Relaxed structures: HfZrS2Se2

In HfZrS2Se2, one Se atom in 8 (next to 2 Hf and 1 Zr) was replaced by Br or Sb. All runs used one cell of 24 atoms, in which the atoms and the lattice relaxed.

Br substituting for Se (next to 2 Hf and 1 Zr) in HfZrS2Se2 (Pm), 1 in 8, relaxed in PBE+D3(BJ) (GPAW):
24
Lattice="0 -5.9369 6.3322 0 5.9574 6.3402 -7.3193 -5.9472 -0.004" pbc="T T T"
S -1.805 -1.482 1.094
Se -3.672 -4.358 2.128
Br 0 1.591 2.125
Hf -5.405 -6.067 3.228
Hf -1.915 -0.12 3.232
S -3.691 -1.503 4.221
S 0 -1.472 4.182
Se -5.475 -4.369 5.254
Se -1.806 -4.362 5.274
Se -1.844 1.578 5.258
Zr 0 5.824 6.23
Zr 0 -0.065 6.327
Zr -3.631 -6.005 6.359
Zr -3.689 -0.058 6.363
S -5.485 -7.432 7.407
S -5.514 -1.472 7.43
S -1.834 -1.484 7.411
Se 0 1.609 8.433
Se -3.647 -4.348 8.464
Hf -5.498 -5.972 9.465
Hf -1.822 -0.025 9.469
S 0 -1.495 10.516
S -3.628 -1.493 10.558
Se -5.514 -4.351 11.61

Sb substituting for Se (next to 2 Hf and 1 Zr) in HfZrS2Se2 (Pm), 1 in 8, relaxed in PBE+D3(BJ) (GPAW):
24
Lattice="0 -5.9512 6.3961 0 5.8445 6.2849 -7.3301 -5.8979 0.0556" pbc="T T T"
S -1.834 -1.518 1.05
Se -3.676 -4.362 2.175
Sb 0 1.833 2.161
Hf -5.477 -6.077 3.226
Hf -1.853 -0.179 3.171
S -3.696 -1.544 4.201
S 0 -1.543 4.224
Se -5.497 -4.381 5.326
Se -1.834 1.516 5.27
Se -1.842 -4.381 5.361
Zr -3.646 -0.163 6.335
Zr 0 -0.109 6.34
Zr 0 5.753 6.279
Zr -3.684 -6.061 6.391
S -5.496 -1.571 7.391
S -1.805 -1.557 7.415
S -5.525 -7.455 7.471
Se -3.655 -4.416 8.515
Se 0 1.515 8.473
Hf -1.837 -0.121 9.514
Hf -5.493 -6.019 9.569
S -3.634 -1.597 10.541
S 0 -1.592 10.518
Se -5.488 -4.434 11.701
